Relaxed structures: Zr2Ti2Si3Ge

One point defect at a time was put into Zr2Ti2Si3Ge: Si-on-Ge antisite; O interstitial. The perfect cell has 32 atoms. Its lattice was held, and the atoms relaxed.

Zr2Ti2Si3Ge (P1), relaxed in PBEsol:
32
Lattice="1.2477 -3.6767 -7.1732 -3.8352 3.6767 -6.228 5.0828 7.3535 -0.9452" pbc="T T T"
Si 2.445 5.515 -12.918
Si -1.148 0 -11.621
Si -1.148 3.677 -11.621
Zr 1.478 3.677 -11.179
Zr 1.478 7.354 -11.179
Ti 4.258 5.515 -10.75
Ti -0.825 1.839 -9.805
Ti -0.825 5.515 -9.805
Si 1.711 1.838 -9.223
Si 1.711 5.515 -9.223
Si 1.711 9.192 -9.223
Ge 3.428 3.677 -9.086
Ge 3.428 7.354 -9.086
Ge -1.655 3.677 -8.141
Ti 0.918 0 -7.583
Ti 0.918 3.676 -7.583
Ti 0.918 7.353 -7.583
Zr 3.654 1.838 -7.107
Zr 3.654 5.515 -7.107
Zr -1.429 1.838 -6.162
Zr -1.429 5.515 -6.162
Si 1.197 -1.839 -5.745
Si 1.197 1.838 -5.745
Si 1.197 5.515 -5.745
Si 2.687 3.677 -5.393
Si 2.687 7.354 -5.393
Zr 0.231 0 -4.005
Zr 0.231 3.677 -4.005
Ti 3.01 5.515 -3.577
Si 0.463 1.838 -2.05
Ge 2.18 3.677 -1.913
Ti 4.753 7.353 -1.355

A neutral Si-on-Ge antisite in Zr2Ti2Si3Ge (P1), 32-atom cell, relaxed in PBEsol:
32
Lattice="1.2477 -3.6767 -7.1732 -3.8352 3.6767 -6.228 5.0828 7.3535 -0.9452" pbc="T T T"
Si 2.445 5.514 -12.922
Si -1.145 -0.005 -11.623
Si -1.15 3.671 -11.614
Zr 1.478 3.678 -11.175
Zr 1.483 7.354 -11.18
Ti 4.248 5.538 -10.725
Ti -0.836 1.815 -9.783
Ti -0.818 5.516 -9.804
Si 1.71 1.837 -9.222
Si 1.738 5.532 -9.229
Si 1.738 9.175 -9.229
Ge 3.431 3.675 -9.083
Si 3.376 7.355 -9.081
Ge -1.651 3.678 -8.14
Ti 0.872 0 -7.594
Ti 0.923 3.681 -7.586
Ti 0.928 7.353 -7.59
Zr 3.652 1.835 -7.106
Zr 3.654 5.534 -7.121
Zr -1.426 1.823 -6.176
Zr -1.428 5.514 -6.161
Si 1.198 -1.84 -5.749
Si 1.2 1.837 -5.747
Si 1.2 5.519 -5.746
Si 2.69 3.682 -5.398
Si 2.689 7.359 -5.381
Zr 0.233 0 -4.002
Zr 0.233 3.677 -4.008
Ti 3.018 5.515 -3.573
Si 0.463 1.839 -2.049
Ge 2.181 3.676 -1.914
Ti 4.757 7.348 -1.36

A neutral O interstitial in Zr2Ti2Si3Ge (P1), 32-atom cell, relaxed in PBEsol:
33
Lattice="1.2477 -3.6767 -7.1732 -3.8352 3.6767 -6.228 5.0828 7.3535 -0.9452" pbc="T T T"
Si 2.549 5.507 -12.791
Si -1.127 0.019 -11.606
Zr 1.456 3.679 -11.189
Zr 1.48 7.361 -11.185
Ti 4.257 5.502 -10.747
Ti -0.824 1.847 -9.815
Ti -0.846 5.528 -9.822
Si 1.924 9.193 -9.31
Si 1.676 1.838 -9.221
Si 1.65 5.558 -9.218
Ge 3.272 3.758 -9.092
Ge 3.477 7.323 -9.098
Ge -1.6 3.707 -8.151
Ti 0.919 -0.009 -7.574
Ti 0.919 3.69 -7.569
Ti 0.897 7.4 -7.596
Zr 3.682 1.848 -7.129
Zr 3.647 5.515 -7.102
Zr -1.443 1.832 -6.157
Zr -1.436 5.516 -6.162
Si 1.193 -1.847 -5.761
Si 1.178 1.843 -5.752
Si 1.18 5.524 -5.756
Si 2.676 0.01 -5.408
Si 2.682 3.682 -5.386
Si 2.715 7.317 -5.353
Zr 0.248 -0.003 -4.012
Zr 0.225 3.671 -4.016
Ti 3.041 5.504 -3.506
Si 0.416 1.794 -2.045
Ge 2.031 3.597 -1.913
O 3.804 5.515 -1.62
Ti 4.732 7.304 -1.367
